Relaxed structures: CdZn5S6

One point defect at a time was put into CdZn5S6: S vacancy (site 6 of 6); Zn vacancy (site 1 of 5); Zn vacancy (site 2 of 5). The perfect cell has 36 atoms. Its lattice was held, and the atoms relaxed.

A neutral S vacancy (site 6 of 6) in CdZn5S6 (P3m1), 36-atom cell, relaxed in PBEsol (GPAW):
{"group": "P31m", "cell": {"a": 6.634, "c": 18.943}, "sites": [["Cd", "3c", 0, 0.326, 0.1585], ["S", "1a", 0, 0, 0.3821], ["S", "2b", "1/3", "2/3", 0.3821], ["S", "2b", "1/3", "2/3", 0.8697], ["S", "3c", 0, 0.3199, 0.0252], ["S", "3c", 0, 0.3279, 0.7132], ["S", "3c", 0, 0.6615, 0.2175], ["S", "3c", 0, 0.6656, 0.5479], ["Zn", "1a", 0, 0, 0.5062], ["Zn", "1a", 0, 0, 0.9602], ["Zn", "2b", "1/3", "2/3", 0.5055], ["Zn", "2b", "1/3", "2/3", 0.9927], ["Zn", "3c", 0, 0.3087, 0.8371], ["Zn", "3c", 0, 0.6644, 0.6713], ["Zn", "3c", 0, 0.6664, 0.3403]]}

A neutral Zn vacancy (site 1 of 5) in CdZn5S6 (P3m1), 36-atom cell, relaxed in PBEsol (GPAW):
{"group": "P31m", "cell": {"a": 6.634, "c": 18.943}, "sites": [["Cd", "3c", 0, 0.6661, 0.1631], ["S", "1a", 0, 0, 0.2209], ["S", "1a", 0, 0, 0.5493], ["S", "2b", "1/3", "2/3", 0.2216], ["S", "2b", "1/3", "2/3", 0.5448], ["S", "3c", 0, 0.3326, 0.3834], ["S", "3c", 0, 0.333, 0.8669], ["S", "3c", 0, 0.6665, 0.0312], ["S", "3c", 0, 0.6704, 0.7034], ["Zn", "1a", 0, 0, 0.3437], ["Zn", "2b", "1/3", "2/3", 0.3446], ["Zn", "2b", "1/3", "2/3", 0.6695], ["Zn", "3c", 0, 0.3256, 0.5086], ["Zn", "3c", 0, 0.3333, 0.9891], ["Zn", "3c", 0, 0.6669, 0.8239]]}

A neutral Zn vacancy (site 2 of 5) in CdZn5S6 (P3m1), 36-atom cell, spin-polarized, relaxed in PBEsol (GPAW):
{"group": "P31m", "cell": {"a": 6.634, "c": 18.943}, "sites": [["Cd", "3c", 0, 0.6856, 0.1667], ["S", "1a", 0, 0, 0.2349], ["S", "1a", 0, 0, 0.5424], ["S", "2b", "1/3", "2/3", 0.2194], ["S", "2b", "1/3", "2/3", 0.5426], ["S", "3c", 0, 0.3317, 0.3788], ["S", "3c", 0, 0.3336, 0.8692], ["S", "3c", 0, 0.6668, 0.7059], ["S", "3c", 0, 0.6674, 0.0334], ["Zn", "1a", 0, 0, 0.6646], ["Zn", "2b", "1/3", "2/3", 0.3436], ["Zn", "2b", "1/3", "2/3", 0.6651], ["Zn", "3c", 0, 0.3334, 0.9926], ["Zn", "3c", 0, 0.3337, 0.4995], ["Zn", "3c", 0, 0.6668, 0.8287]]}
